Relaxed structures: Bi2Se3

Biaxial strain was applied to Bi2Se3 in the (010) plane. Positive strain is tensile. The atoms and the rest of the lattice relaxed, so that the only stress is the imposed one.

Bi2Se3 (Pnma), -1.5% biaxial strain in the (010) plane, relaxed in PBE+D3(BJ) (GPAW):
{"group": "Pnma", "cell": {"a": 11.47, "b": 4.162, "c": 11.249}, "sites": [["Bi", "4c", 0.0024, 0.75, 0.6713], ["Bi", "4c", 0.1647, 0.75, 0.0371], ["Se", "4c", 0.057, 0.25, 0.8673], ["Se", "4c", 0.1257, 0.75, 0.4406], ["Se", "4c", 0.2209, 0.25, 0.2017]]}

Bi2Se3 (Pnma), -3% biaxial strain in the (010) plane, relaxed in PBE+D3(BJ) (GPAW):
{"group": "Pnma", "cell": {"a": 11.296, "b": 4.218, "c": 11.078}, "sites": [["Bi", "4c", 0.0073, 0.75, 0.6712], ["Bi", "4c", 0.1674, 0.75, 0.0356], ["Se", "4c", 0.0581, 0.25, 0.8681], ["Se", "4c", 0.1248, 0.75, 0.4368], ["Se", "4c", 0.221, 0.25, 0.202]]}

Bi2Se3 (Pnma), -4.5% biaxial strain in the (010) plane, relaxed in PBE+D3(BJ) (GPAW):
{"group": "Pnma", "cell": {"a": 11.121, "b": 4.283, "c": 10.907}, "sites": [["Bi", "4c", 0.0106, 0.75, 0.6711], ["Bi", "4c", 0.1693, 0.75, 0.0339], ["Se", "4c", 0.0596, 0.25, 0.8688], ["Se", "4c", 0.1239, 0.75, 0.433], ["Se", "4c", 0.2206, 0.25, 0.2017]]}

Bi2Se3 (Pnma), -4.5% biaxial strain in the (010) plane, other dimensions held, relaxed in PBE+D3(BJ) (GPAW):
{"group": "Pnma", "cell": {"a": 11.121, "b": 4.115, "c": 10.907}, "sites": [["Bi", "4c", 0.0117, 0.75, 0.6723], ["Bi", "4c", 0.1727, 0.75, 0.0342], ["Se", "4c", 0.0575, 0.25, 0.8686], ["Se", "4c", 0.1273, 0.75, 0.4365], ["Se", "4c", 0.2223, 0.25, 0.2064]]}
